Hexagonal LuFe2Ga2Al from first principles

The starting structure is that of LuNi2Al3 (P6/mmm), with Ni replaced by Fe, and the Al on one of its sites replaced by Ga.

Method
VASP relaxed the atoms and the lattice in PBE, with PBE PAW potentials (Al, Fe_pv, Ga_d, Lu_3), a 520 eV cutoff, Gaussian smearing of 0.1 eV and 4×4×7 k-points along the computed cell's own vectors. The spins are collinear and spin–orbit coupling is left out, so no moment has an orbital part. An atom's moment is the part within a sphere round it, so the atoms' moments needn't add up to the cell's. In a test, such moments on V to Ni lay typically 0.2 to 0.4 μB from measured ordered moments. In a test, a search of spin orders like the one below ended with antiparallel spins for three in four known antiferromagnets, and with parallel ones for seven in eight ferromagnets.

Computing times, on virtual CPUs of a shared Intel Xeon server
Method | k-points | Work | Runs | Total CPU time
PBE (VASP) | 4×4×7 | 1 cell of 18 atoms, relaxed | 5 | 7.4 h
A total includes any relaxation, mostly from another method's geometry, and further runs for band edges, spin states, other properties or references, whose cells and meshes can differ.

The PBE formation energy is against the pure elements, each relaxed by the same method, and has no fitted corrections. In a test on known compounds, such values lay typically 0.05 eV per atom from measured enthalpies, and over 0.18 in one case of ten. It doesn't show whether the crystal is stable against other compounds.

Structure
The crystal is hexagonal, P6/mmm (No. 191), with a = 8.976 Å, c = 4.082 Å. These and the sites are of the conventional cell, and the computed one has 18 atoms.

Element | Site | Position | Spin moment in PBE (μB)
Al | 3f | 0, 1/2, 0 | −0.03
Fe | 6l | 0.1822, 0.3643, 0 | 1.64
Ga | 6k | 0, 0.2942, 1/2 | −0.04
Lu | 1a | 0, 0, 0 | −0.22
Lu | 2d | 1/3, 2/3, 1/2 | −0.08

Results
Property | Method and value
Net spin moment of the 18-atom cell | PBE gives 9.12 μB
Formation energy | PBE gives −0.309 eV/atom
Volume | PBE gives 15.82 Å³ per atom

In PBE the state given has parallel spins, and no gap or one of under 0.1 eV. Its spins started with sizes of 3 μB on Fe. The crystal was first relaxed from a start with parallel spins, and two other patterns of signs were then tried at that geometry. The first state is the one given. The nearest other had antiparallel spins that cancel, and lay 82 meV per atom of Fe above it. An order that wasn't tried may lie lower. The relaxation kept the symmetry of the atoms and their starting spins. Any distortions of under 0.02 Å were then averaged out.